CrCo5 (Cmmm)

CrCo5 was modelled from CrPt5 (Cmmm) by replacing Pt by Co.

Method
The geometry is from PBEsol (VASP, 500 eV cutoff) under symmetry constraints. Single-point runs followed with r2SCAN (VASP). Values from the machine-learned potential MACE-MPA-0 follow a separate relaxation.

Computing times, on virtual CPUs of a shared Intel Xeon server
Method | k-points | One run
PBEsol (VASP) | 10×10×10 | not given
r2SCAN (VASP) | 10×10×10 | not given
MACE-MPA-0 | n/a | under 1 s on 1 CPU
PBEsol+DMFT (w2dynamics) | 10×10×10 | 14 min on 16 CPUs
One run is the wall time to compute the 6-atom cell from scratch, at fixed geometry with those k-points, plus any analysis of its bands, orbitals and charges, which differs between methods. DMFT's k-points and times are for primitive cells, which can have fewer atoms, and one run covers its bands and all the iterations of its loop.

The density of states is a broadened average over interpolated bands, and can be 20% or more from the value at the Fermi level itself. The spins were started parallel, and another order may lie lower.

Properties
Property | Method and value
Formation energy (eV/atom) | MACE-MPA-0 gives 0.055
Spin moment per atom (μB) | r2SCAN gives 1.46
Volume per atom (Å³) | MACE-MPA-0 gives 10.84
Bulk modulus (GPa) | MACE-MPA-0 gives 202
Density of states at E_F (states/eV per atom) | r2SCAN gives 0.93

Dynamical mean-field theory (PBEsol+DMFT in w2dynamics; U = 7.3 eV and J = 0.88 eV on Co d; U = 4.5 eV and J = 0.7 eV on Cr d) describes the paramagnet at 600 K. Such results depend on U and J. The paramagnet is a Fermi liquid. It has a mass enhancement of 1.7 and no large unscreened d moment.

Stability
At 0 K, MACE-MPA-0 finds no imaginary vibration in a supercell of 48 atoms. In PBEsol it is unstable against its elements.

Structure
The crystal is orthorhombic (Cmmm). Its primitive cell in extended XYZ format, in Å:
6
Lattice="1.7259 -5.166 0 1.7259 5.166 0 0 0 3.4574" pbc="T T T"
Cr 0 0 0
Co 1.726 0 1.729
Co 1.726 -1.713 0
Co 1.726 1.713 0
Co 1.726 -3.437 1.729
Co 1.726 3.437 1.729